Relaxed structures: Ir2GaB2

In Ir2GaB2, every Ga atom was replaced by Ge, Sn or Pb. Each began in the structure of Ir2GaB2, and the atoms and the lattice relaxed within its symmetry.

Ir2GaB2 (I4/mmm), unstable to distortion according to a learned potential, relaxed in PBEsol (Quantum ESPRESSO):
{"group": "I4/mmm", "cell": {"a": 3.079, "c": 11.923}, "sites": [["B", "4d", 0, 0.5, 0.25], ["Ga", "2a", 0, 0, 0], ["Ir", "4e", 0, 0, 0.3765]]}

Ir2GaB2 (I4/mmm), unstable to distortion according to a learned potential, relaxed in OFR2 (VASP):
{"group": "I4/mmm", "cell": {"a": 3.096, "c": 11.926}, "sites": [["B", "4d", 0, 0.5, 0.25], ["Ga", "2a", 0, 0, 0], ["Ir", "4e", 0, 0, 0.3769]]}

Ir2GaB2 (I4/mmm), unstable to distortion according to a learned potential, relaxed in LDA (SIESTA):
{"group": "I4/mmm", "cell": {"a": 3.078, "c": 11.839}, "sites": [["B", "4d", 0, 0.5, 0.25], ["Ga", "2a", 0, 0, 0], ["Ir", "4e", 0, 0, 0.3761]]}

Ir2GeB2 (I4/mmm), relaxed in PBEsol (Quantum ESPRESSO):
{"group": "I4/mmm", "cell": {"a": 3.137, "c": 11.69}, "sites": [["B", "4d", 0, 0.5, 0.25], ["Ge", "2a", 0, 0, 0], ["Ir", "4e", 0, 0, 0.3772]]}

Ir2GeB2 (I4/mmm), relaxed in OFR2 (VASP):
{"group": "I4/mmm", "cell": {"a": 3.158, "c": 11.697}, "sites": [["B", "4d", 0, 0.5, 0.25], ["Ge", "2a", 0, 0, 0], ["Ir", "4e", 0, 0, 0.3774]]}

Ir2GeB2 (I4/mmm), relaxed in LDA (SIESTA):
{"group": "I4/mmm", "cell": {"a": 3.142, "c": 11.612}, "sites": [["B", "4d", 0, 0.5, 0.25], ["Ge", "2a", 0, 0, 0], ["Ir", "4e", 0, 0, 0.3764]]}

Ir2SnB2 (I4/mmm), relaxed in PBEsol (Quantum ESPRESSO):
{"group": "I4/mmm", "cell": {"a": 3.264, "c": 11.935}, "sites": [["B", "4d", 0, 0.5, 0.25], ["Ir", "4e", 0, 0, 0.3684], ["Sn", "2a", 0, 0, 0]]}

Ir2SnB2 (I4/mmm), relaxed in OFR2 (VASP):
{"group": "I4/mmm", "cell": {"a": 3.284, "c": 11.942}, "sites": [["B", "4d", 0, 0.5, 0.25], ["Ir", "4e", 0, 0, 0.3688], ["Sn", "2a", 0, 0, 0]]}

Ir2SnB2 (I4/mmm), relaxed in LDA (SIESTA):
{"group": "I4/mmm", "cell": {"a": 3.265, "c": 11.861}, "sites": [["B", "4d", 0, 0.5, 0.25], ["Ir", "4e", 0, 0, 0.3675], ["Sn", "2a", 0, 0, 0]]}

Ir2PbB2 (I4/mmm), unstable to distortion according to a learned potential, relaxed in PBEsol (Quantum ESPRESSO):
{"group": "I4/mmm", "cell": {"a": 3.034, "c": 14.915}, "sites": [["B", "4d", 0, 0.5, 0.25], ["Ir", "4e", 0, 0, 0.3489], ["Pb", "2a", 0, 0, 0]]}

Ir2PbB2 (I4/mmm), unstable to distortion according to a learned potential, relaxed in OFR2 (VASP):
{"group": "I4/mmm", "cell": {"a": 3.067, "c": 14.805}, "sites": [["B", "4d", 0, 0.5, 0.25], ["Ir", "4e", 0, 0, 0.3493], ["Pb", "2a", 0, 0, 0]]}

Ir2PbB2 (I4/mmm), unstable to distortion according to a learned potential, relaxed in LDA (SIESTA):
{"group": "I4/mmm", "cell": {"a": 3.032, "c": 14.76}, "sites": [["B", "4d", 0, 0.5, 0.25], ["Ir", "4e", 0, 0, 0.3488], ["Pb", "2a", 0, 0, 0]]}

Ir2PbB2 (I4/mmm), held on the lattice of Ir2GaB2, relaxed in r2SCAN (VASP):
{"group": "I4/mmm", "cell": {"a": 3.095, "c": 11.996}, "sites": [["B", "4d", 0, 0.5, 0.25], ["Ir", "4e", 0, 0, 0.3654], ["Pb", "2a", 0, 0, 0]]}

Ir2PbB2 (I4/mmm), held on the lattice of Ir2GaB2, relaxed in PBEsol (Quantum ESPRESSO):
{"group": "I4/mmm", "cell": {"a": 3.079, "c": 11.922}, "sites": [["B", "4d", 0, 0.5, 0.25], ["Ir", "4e", 0, 0, 0.366], ["Pb", "2a", 0, 0, 0]]}

Ir2PbB2 (I4/mmm), held on the lattice of Ir2GaB2, relaxed in OFR2 (VASP):
{"group": "I4/mmm", "cell": {"a": 3.096, "c": 11.926}, "sites": [["B", "4d", 0, 0.5, 0.25], ["Ir", "4e", 0, 0, 0.3664], ["Pb", "2a", 0, 0, 0]]}

Ir2PbB2 (I4/mmm), held on the lattice of Ir2GaB2, relaxed in LDA (SIESTA):
{"group": "I4/mmm", "cell": {"a": 3.078, "c": 11.839}, "sites": [["B", "4d", 0, 0.5, 0.25], ["Ir", "4e", 0, 0, 0.3648], ["Pb", "2a", 0, 0, 0]]}
